Relaxed structures: YCuO3

In YCuO3, one O atom in 24 (next to 2 Cu) was replaced by N or S. All runs used one cell of 40 atoms, in which the atoms and the lattice relaxed.

YCuO3 (Pbcm), relaxed in r2SCAN+D3(BJ)-ATM:
{"group": "Pbcm", "cell": {"a": 3.736, "b": 12.172, "c": 5.266}, "sites": [["Cu", "4d", 0.4166, 0.1736, 0.75], ["O", "4c", 0.3421, 0.75, 0], ["O", "8e", 0.2452, 0.0816, 0.5114], ["Y", "4d", 0.2437, 0.5823, 0.25]]}

N substituting for O (next to 2 Cu) in YCuO3 (Pbcm), 1 in 24, spin-polarized, relaxed in HSE06:
{"group": "C2", "cell": {"a": 10.535, "b": 7.48, "c": 12.285, "beta": 90.44}, "sites": [["Cu", "4c", 0.1237, 0.0451, 0.5782], ["Cu", "4c", 0.1241, 0.5477, 0.5762], ["Cu", "4c", 0.1258, 0.9543, 0.0775], ["Cu", "4c", 0.1262, 0.4581, 0.0746], ["N", "2b", 0, 0.4335, 0.5], ["O", "2a", 0, 0.071, 0], ["O", "2a", 0, 0.5772, 0], ["O", "2b", 0, 0.9262, 0.5], ["O", "4c", 0.0013, 0.6216, 0.6672], ["O", "4c", 0.004, 0.1273, 0.6691], ["O", "4c", 0.0081, 0.8714, 0.1701], ["O", "4c", 0.0086, 0.3729, 0.166], ["O", "4c", 0.2408, 0.1269, 0.6721], ["O", "4c", 0.2437, 0.6263, 0.6737], ["O", "4c", 0.2456, 0.8705, 0.1681], ["O", "4c", 0.2467, 0.3743, 0.1652], ["O", "4c", 0.2492, 0.4294, 0.4975], ["O", "4c", 0.2499, 0.0752, 0.0021], ["Y", "4c", 0.1225, 0.1272, 0.8331], ["Y", "4c", 0.1237, 0.6256, 0.8313], ["Y", "4c", 0.1278, 0.8729, 0.3328], ["Y", "4c", 0.1324, 0.3692, 0.3236]]}

N substituting for O (next to 2 Cu) in YCuO3 (Pbcm), 1 in 24, spin-polarized, relaxed in PBEsol:
{"group": "C2", "cell": {"a": 10.539, "b": 7.441, "c": 12.188, "beta": 90.41}, "sites": [["Cu", "4c", 0.1233, 0.0436, 0.5775], ["Cu", "4c", 0.1237, 0.5445, 0.5744], ["Cu", "4c", 0.1255, 0.9559, 0.0771], ["Cu", "4c", 0.126, 0.4596, 0.0747], ["N", "2b", 0, 0.4286, 0.5], ["O", "2a", 0, 0.0761, 0], ["O", "2a", 0, 0.5818, 0], ["O", "2b", 0, 0.9211, 0.5], ["O", "4c", 0.0011, 0.6243, 0.6669], ["O", "4c", 0.0027, 0.1292, 0.6688], ["O", "4c", 0.0068, 0.8704, 0.1704], ["O", "4c", 0.0074, 0.3722, 0.1668], ["O", "4c", 0.2415, 0.1289, 0.6717], ["O", "4c", 0.2436, 0.6264, 0.6723], ["O", "4c", 0.246, 0.8695, 0.1685], ["O", "4c", 0.2471, 0.373, 0.1661], ["O", "4c", 0.2496, 0.0795, 0.0018], ["O", "4c", 0.2497, 0.9229, 0.5026], ["Y", "4c", 0.1226, 0.1274, 0.8327], ["Y", "4c", 0.1239, 0.6254, 0.831], ["Y", "4c", 0.1276, 0.8731, 0.3328], ["Y", "4c", 0.1321, 0.3703, 0.3254]]}

N substituting for O (next to 2 Cu) in YCuO3 (Pbcm), 1 in 24, spin-polarized, relaxed in r2SCAN:
{"group": "C2", "cell": {"a": 10.569, "b": 7.477, "c": 12.274, "beta": 90.44}, "sites": [["Cu", "4c", 0.1235, 0.0442, 0.5777], ["Cu", "4c", 0.1236, 0.5456, 0.5752], ["Cu", "4c", 0.1256, 0.9554, 0.0771], ["Cu", "4c", 0.1261, 0.459, 0.0745], ["N", "2b", 0, 0.4298, 0.5], ["O", "2a", 0, 0.0741, 0], ["O", "2a", 0, 0.5799, 0], ["O", "2b", 0, 0.9232, 0.5], ["O", "4c", 0.0014, 0.6232, 0.6671], ["O", "4c", 0.0034, 0.1281, 0.6687], ["O", "4c", 0.0076, 0.871, 0.1698], ["O", "4c", 0.0081, 0.3725, 0.1661], ["O", "4c", 0.2411, 0.128, 0.6715], ["O", "4c", 0.2434, 0.6263, 0.6725], ["O", "4c", 0.2457, 0.8701, 0.1679], ["O", "4c", 0.2468, 0.3736, 0.1655], ["O", "4c", 0.2497, 0.0777, 0.0018], ["O", "4c", 0.2497, 0.4259, 0.4976], ["Y", "4c", 0.1226, 0.1276, 0.8331], ["Y", "4c", 0.1237, 0.626, 0.8313], ["Y", "4c", 0.1277, 0.8727, 0.3331], ["Y", "4c", 0.1322, 0.3695, 0.3249]]}

N substituting for O (next to 2 Cu) in YCuO3 (Pbcm), 1 in 24, spin-polarized, relaxed in r2SCAN+D3(BJ)-ATM:
{"group": "C2", "cell": {"a": 10.554, "b": 7.45, "c": 12.24, "beta": 90.45}, "sites": [["Cu", "4c", 0.1234, 0.0437, 0.5775], ["Cu", "4c", 0.1236, 0.545, 0.5749], ["Cu", "4c", 0.1256, 0.9559, 0.077], ["Cu", "4c", 0.1261, 0.4596, 0.0744], ["N", "2b", 0, 0.4284, 0.5], ["O", "2a", 0, 0.0753, 0], ["O", "2a", 0, 0.5813, 0], ["O", "2b", 0, 0.9219, 0.5], ["O", "4c", 0.0013, 0.623, 0.6668], ["O", "4c", 0.0033, 0.1285, 0.6684], ["O", "4c", 0.0076, 0.871, 0.1698], ["O", "4c", 0.0081, 0.3725, 0.1659], ["O", "4c", 0.241, 0.1282, 0.6714], ["O", "4c", 0.2432, 0.6263, 0.6723], ["O", "4c", 0.2457, 0.87, 0.1678], ["O", "4c", 0.2468, 0.3735, 0.1653], ["O", "4c", 0.2497, 0.079, 0.0018], ["O", "4c", 0.2498, 0.4246, 0.4975], ["Y", "4c", 0.1225, 0.1277, 0.8331], ["Y", "4c", 0.1237, 0.626, 0.8313], ["Y", "4c", 0.1276, 0.8726, 0.3331], ["Y", "4c", 0.1323, 0.3695, 0.3248]]}

S substituting for O (next to 2 Cu) in YCuO3 (Pbcm), 1 in 24, relaxed in HSE06:
{"group": "C2", "cell": {"a": 10.607, "b": 7.444, "c": 12.545, "beta": 90.31}, "sites": [["Cu", "4c", 0.1249, 0.5471, 0.4229], ["Cu", "4c", 0.1252, 0.4529, 0.9221], ["Cu", "4c", 0.1253, 0.0401, 0.4289], ["Cu", "4c", 0.1359, 0.9479, 0.9142], ["O", "2a", 0, 0.5649, 0], ["O", "2b", 0, 0.4317, 0.5], ["O", "2b", 0, 0.9203, 0.5], ["O", "4c", 0.0063, 0.6296, 0.3332], ["O", "4c", 0.0068, 0.1268, 0.3389], ["O", "4c", 0.011, 0.3784, 0.8235], ["O", "4c", 0.0113, 0.8737, 0.8252], ["O", "4c", 0.2393, 0.5632, 0.0103], ["O", "4c", 0.2424, 0.6318, 0.3325], ["O", "4c", 0.2452, 0.1225, 0.3413], ["O", "4c", 0.2464, 0.3807, 0.8301], ["O", "4c", 0.2489, 0.3677, 0.182], ["O", "4c", 0.2495, 0.9244, 0.5043], ["S", "2a", 0, 0.1033, 0], ["Y", "4c", 0.1218, 0.6274, 0.17], ["Y", "4c", 0.1249, 0.3745, 0.666], ["Y", "4c", 0.1259, 0.1282, 0.1892], ["Y", "4c", 0.1266, 0.8731, 0.6652]]}

S substituting for O (next to 2 Cu) in YCuO3 (Pbcm), 1 in 24, relaxed in PBEsol:
{"group": "C2", "cell": {"a": 10.605, "b": 7.398, "c": 12.444, "beta": 90.09}, "sites": [["Cu", "4c", 0.1243, 0.4519, 0.922], ["Cu", "4c", 0.1251, 0.5457, 0.423], ["Cu", "4c", 0.1259, 0.038, 0.4291], ["Cu", "4c", 0.1342, 0.9531, 0.9161], ["O", "2a", 0, 0.5692, 0], ["O", "2b", 0, 0.4274, 0.5], ["O", "2b", 0, 0.9146, 0.5], ["O", "4c", 0.0064, 0.631, 0.3318], ["O", "4c", 0.0069, 0.1273, 0.3385], ["O", "4c", 0.0083, 0.3755, 0.8233], ["O", "4c", 0.0088, 0.8744, 0.8271], ["O", "4c", 0.2411, 0.5695, 0.0061], ["O", "4c", 0.2439, 0.6323, 0.332], ["O", "4c", 0.2451, 0.3756, 0.8284], ["O", "4c", 0.2474, 0.124, 0.3411], ["O", "4c", 0.2496, 0.3681, 0.1804], ["O", "4c", 0.2497, 0.4192, 0.4956], ["S", "2a", 0, 0.1159, 0], ["Y", "4c", 0.1227, 0.6271, 0.1697], ["Y", "4c", 0.1238, 0.3736, 0.6654], ["Y", "4c", 0.1258, 0.8738, 0.6662], ["Y", "4c", 0.1289, 0.1265, 0.1881]]}

S substituting for O (next to 2 Cu) in YCuO3 (Pbcm), 1 in 24, relaxed in r2SCAN:
{"group": "C2", "cell": {"a": 10.643, "b": 7.436, "c": 12.535, "beta": 90.19}, "sites": [["Cu", "4c", 0.1246, 0.4525, 0.922], ["Cu", "4c", 0.1251, 0.5463, 0.4232], ["Cu", "4c", 0.1256, 0.0389, 0.429], ["Cu", "4c", 0.1352, 0.9508, 0.9154], ["O", "2a", 0, 0.5673, 0], ["O", "2b", 0, 0.4291, 0.5], ["O", "2b", 0, 0.9172, 0.5], ["O", "4c", 0.0066, 0.6307, 0.333], ["O", "4c", 0.007, 0.1271, 0.3389], ["O", "4c", 0.0097, 0.3774, 0.8232], ["O", "4c", 0.0106, 0.8736, 0.8261], ["O", "4c", 0.24, 0.5665, 0.0079], ["O", "4c", 0.2432, 0.6319, 0.3326], ["O", "4c", 0.2458, 0.3778, 0.8295], ["O", "4c", 0.2462, 0.1234, 0.3413], ["O", "4c", 0.2493, 0.368, 0.1806], ["O", "4c", 0.25, 0.4213, 0.4959], ["S", "2a", 0, 0.1097, 0], ["Y", "4c", 0.1222, 0.6277, 0.1697], ["Y", "4c", 0.1243, 0.3738, 0.6653], ["Y", "4c", 0.1262, 0.8732, 0.6654], ["Y", "4c", 0.1274, 0.1275, 0.1883]]}

S substituting for O (next to 2 Cu) in YCuO3 (Pbcm), 1 in 24, relaxed in r2SCAN+D3(BJ)-ATM:
{"group": "C2", "cell": {"a": 10.627, "b": 7.411, "c": 12.491, "beta": 90.14}, "sites": [["Cu", "4c", 0.1244, 0.4531, 0.9219], ["Cu", "4c", 0.1252, 0.5457, 0.4233], ["Cu", "4c", 0.1257, 0.0382, 0.4291], ["Cu", "4c", 0.1349, 0.9518, 0.9161], ["O", "2a", 0, 0.5688, 0], ["O", "2b", 0, 0.4279, 0.5], ["O", "2b", 0, 0.9158, 0.5], ["O", "4c", 0.0069, 0.6309, 0.333], ["O", "4c", 0.0072, 0.127, 0.3389], ["O", "4c", 0.0092, 0.3772, 0.8233], ["O", "4c", 0.0102, 0.8738, 0.8269], ["O", "4c", 0.2405, 0.5682, 0.0069], ["O", "4c", 0.2435, 0.6317, 0.3327], ["O", "4c", 0.2453, 0.3769, 0.8294], ["O", "4c", 0.2465, 0.1235, 0.3414], ["O", "4c", 0.2496, 0.3682, 0.18], ["O", "4c", 0.2499, 0.4199, 0.4959], ["S", "2a", 0, 0.1126, 0], ["Y", "4c", 0.1224, 0.6278, 0.1695], ["Y", "4c", 0.124, 0.3734, 0.6651], ["Y", "4c", 0.126, 0.8731, 0.6656], ["Y", "4c", 0.1281, 0.1272, 0.1879]]}
